Relaxed structures: SrYIr4

In SrYIr4, every Y atom was replaced by Sc, La or Er. Each began in the structure of SrYIr4, and the atoms and the lattice relaxed within its symmetry.

SrYIr4 (F-43m), relaxed in PBEsol (our DFT code):
{"group": "F-43m", "cell": {"a": 7.562}, "sites": [["Ir", "16e", 0.1249, 0.1249, 0.6249], ["Sr", "4a", 0, 0, 0], ["Y", "4c", 0.25, 0.25, 0.25]]}

SrYIr4 (F-43m), relaxed in PBEsol+U (VASP):
{"group": "F-43m", "cell": {"a": 7.567}, "sites": [["Ir", "16e", 0.1249, 0.1249, 0.6249], ["Sr", "4a", 0, 0, 0], ["Y", "4c", 0.25, 0.25, 0.25]]}

SrYIr4 (F-43m), relaxed in r2SCAN-L (VASP):
{"group": "F-43m", "cell": {"a": 7.658}, "sites": [["Ir", "16e", 0.1249, 0.1249, 0.6249], ["Sr", "4a", 0, 0, 0], ["Y", "4c", 0.25, 0.25, 0.25]]}

SrYIr4 (F-43m), relaxed in HISS (our DFT code):
{"group": "F-43m", "cell": {"a": 7.568}, "sites": [["Ir", "16e", 0.1249, 0.1249, 0.6249], ["Sr", "4a", 0, 0, 0], ["Y", "4c", 0.25, 0.25, 0.25]]}

SrYIr4 (F-43m), relaxed in rev-vdW-DF2 (CP2K):
{"group": "F-43m", "cell": {"a": 7.618}, "sites": [["Ir", "16e", 0.1249, 0.1249, 0.6249], ["Sr", "4a", 0, 0, 0], ["Y", "4c", 0.25, 0.25, 0.25]]}

SrScIr4 (F-43m), relaxed in PBEsol+U (VASP):
{"group": "F-43m", "cell": {"a": 7.489}, "sites": [["Ir", "16e", 0.1247, 0.1247, 0.6247], ["Sc", "4c", 0.25, 0.25, 0.25], ["Sr", "4a", 0, 0, 0]]}

SrScIr4 (F-43m), relaxed in r2SCAN-L (VASP):
{"group": "F-43m", "cell": {"a": 7.574}, "sites": [["Ir", "16e", 0.1246, 0.1246, 0.6246], ["Sc", "4c", 0.25, 0.25, 0.25], ["Sr", "4a", 0, 0, 0]]}

SrScIr4 (F-43m), relaxed in r2SCAN (our DFT code):
{"group": "F-43m", "cell": {"a": 7.528}, "sites": [["Ir", "16e", 0.1247, 0.1247, 0.6247], ["Sc", "4c", 0.25, 0.25, 0.25], ["Sr", "4a", 0, 0, 0]]}

SrScIr4 (F-43m), relaxed in HSE06 (our DFT code):
{"group": "F-43m", "cell": {"a": 7.503}, "sites": [["Ir", "16e", 0.1247, 0.1247, 0.6247], ["Sc", "4c", 0.25, 0.25, 0.25], ["Sr", "4a", 0, 0, 0]]}

SrScIr4 (F-43m), relaxed in HISS (our DFT code):
{"group": "F-43m", "cell": {"a": 7.483}, "sites": [["Ir", "16e", 0.1247, 0.1247, 0.6247], ["Sc", "4c", 0.25, 0.25, 0.25], ["Sr", "4a", 0, 0, 0]]}

SrScIr4 (F-43m), relaxed in rev-vdW-DF2 (CP2K):
{"group": "F-43m", "cell": {"a": 7.534}, "sites": [["Ir", "16e", 0.1247, 0.1247, 0.6247], ["Sc", "4c", 0.25, 0.25, 0.25], ["Sr", "4a", 0, 0, 0]]}

SrLaIr4 (F-43m), relaxed in PBEsol+U (VASP):
{"group": "F-43m", "cell": {"a": 7.646}, "sites": [["Ir", "16e", 0.125, 0.125, 0.625], ["La", "4c", 0.25, 0.25, 0.25], ["Sr", "4a", 0, 0, 0]]}

SrLaIr4 (F-43m), relaxed in r2SCAN-L (VASP):
{"group": "F-43m", "cell": {"a": 7.749}, "sites": [["Ir", "16e", 0.1251, 0.1251, 0.6251], ["La", "4c", 0.25, 0.25, 0.25], ["Sr", "4a", 0, 0, 0]]}

SrLaIr4 (F-43m), relaxed in r2SCAN (our DFT code):
{"group": "F-43m", "cell": {"a": 7.702}, "sites": [["Ir", "16e", 0.1251, 0.1251, 0.6251], ["La", "4c", 0.25, 0.25, 0.25], ["Sr", "4a", 0, 0, 0]]}

SrLaIr4 (F-43m), relaxed in HSE06 (our DFT code):
{"group": "F-43m", "cell": {"a": 7.672}, "sites": [["Ir", "16e", 0.1251, 0.1251, 0.6251], ["La", "4c", 0.25, 0.25, 0.25], ["Sr", "4a", 0, 0, 0]]}

SrLaIr4 (F-43m), relaxed in HISS (our DFT code):
{"group": "F-43m", "cell": {"a": 7.656}, "sites": [["Ir", "16e", 0.1251, 0.1251, 0.6251], ["La", "4c", 0.25, 0.25, 0.25], ["Sr", "4a", 0, 0, 0]]}

SrErIr4 (F-43m), spin-polarized, relaxed in r2SCAN (our DFT code):
{"group": "F-43m", "cell": {"a": 7.596}, "sites": [["Er", "4c", 0.25, 0.25, 0.25], ["Ir", "16e", 0.1248, 0.1248, 0.6248], ["Sr", "4a", 0, 0, 0]]}

SrErIr4 (F-43m), spin-polarized, relaxed in HSE06 (our DFT code):
{"group": "F-43m", "cell": {"a": 7.576}, "sites": [["Er", "4c", 0.25, 0.25, 0.25], ["Ir", "16e", 0.1248, 0.1248, 0.6248], ["Sr", "4a", 0, 0, 0]]}

SrErIr4 (F-43m), spin-polarized, relaxed in HISS (our DFT code):
{"group": "F-43m", "cell": {"a": 7.556}, "sites": [["Er", "4c", 0.25, 0.25, 0.25], ["Ir", "16e", 0.1248, 0.1248, 0.6248], ["Sr", "4a", 0, 0, 0]]}

SrScIr4 (F-43m), held on the lattice of SrYIr4, relaxed in PBEsol (our DFT code):
{"group": "F-43m", "cell": {"a": 7.562}, "sites": [["Ir", "16e", 0.1246, 0.1246, 0.6246], ["Sc", "4c", 0.25, 0.25, 0.25], ["Sr", "4a", 0, 0, 0]]}

SrScIr4 (F-43m), held on the lattice of SrYIr4, relaxed in PBEsol+U (VASP):
{"group": "F-43m", "cell": {"a": 7.567}, "sites": [["Ir", "16e", 0.1246, 0.1246, 0.6246], ["Sc", "4c", 0.25, 0.25, 0.25], ["Sr", "4a", 0, 0, 0]]}

SrScIr4 (F-43m), held on the lattice of SrYIr4, relaxed in r2SCAN-L (VASP):
{"group": "F-43m", "cell": {"a": 7.658}, "sites": [["Ir", "16e", 0.1246, 0.1246, 0.6246], ["Sc", "4c", 0.25, 0.25, 0.25], ["Sr", "4a", 0, 0, 0]]}

SrScIr4 (F-43m), held on the lattice of SrYIr4, relaxed in r2SCAN (our DFT code):
{"group": "F-43m", "cell": {"a": 7.613}, "sites": [["Ir", "16e", 0.1246, 0.1246, 0.6246], ["Sc", "4c", 0.25, 0.25, 0.25], ["Sr", "4a", 0, 0, 0]]}

SrScIr4 (F-43m), held on the lattice of SrYIr4, relaxed in HSE06 (our DFT code):
{"group": "F-43m", "cell": {"a": 7.587}, "sites": [["Ir", "16e", 0.1246, 0.1246, 0.6246], ["Sc", "4c", 0.25, 0.25, 0.25], ["Sr", "4a", 0, 0, 0]]}

SrScIr4 (F-43m), held on the lattice of SrYIr4, relaxed in HISS (our DFT code):
{"group": "F-43m", "cell": {"a": 7.568}, "sites": [["Ir", "16e", 0.1247, 0.1247, 0.6247], ["Sc", "4c", 0.25, 0.25, 0.25], ["Sr", "4a", 0, 0, 0]]}
